Hexagonal RbYMn2O6 from first principles

The starting structure is that of BaMnO3 (P6_3/mmc), with Ba replaced by equal parts of Rb and Y in one ordered arrangement.

We optimised the atoms and lattice with plane-wave PBE in VASP, keeping the symmetry. For comparison we relaxed it with the machine-learned potential SevenNet-l3i5.

Computing times, on virtual CPUs of a shared server
Method | k-points | One run
PBE (VASP) | 7×7×6 | 4.3 min on 2 CPUs
SevenNet-l3i5 | n/a | under 1 s on 1 CPU
One run is the wall time to compute the 10-atom cell from scratch, at fixed geometry with those k-points, plus any analysis of its bands, orbitals and charges, which differs between methods.

A machine-learned potential finds that this structure, once disturbed, distorts and gains at least 203 meV per atom. PBE often misses the gap of magnetic compounds like this one. The formation energy's elemental references include antiferromagnetic fcc Mn. The spins were started parallel, and another order may lie lower.

data_RbYMn2O6
_symmetry_space_group_name_H-M 'P-6m2'
_symmetry_Int_Tables_number 187
_cell_length_a 5.44
_cell_length_b 5.44
_cell_length_c 4.854
_cell_angle_alpha 90
_cell_angle_beta 90
_cell_angle_gamma 120
loop_
_atom_site_label
_atom_site_fract_x
_atom_site_fract_y
_atom_site_fract_z
O1 0.3175 0.1588 0.5
O2 0.1541 0.3082 0
Mn1 0 0 0.2547
Rb1 0.3333 0.6667 0.5
Y1 0.6667 0.3333 0

Property | Method and value
Formation energy (eV/atom) | PBE gives −1.901
Spin moment per atom (μB) | PBE gives 0.60
Volume per atom (Å³) | PBE gives 12.44, SevenNet-l3i5 gives 12.99

It has no band gap in PBE.

At 0 K, SevenNet-l3i5 finds it unstable, with imaginary vibration at the zone centre (down to 280i cm⁻¹).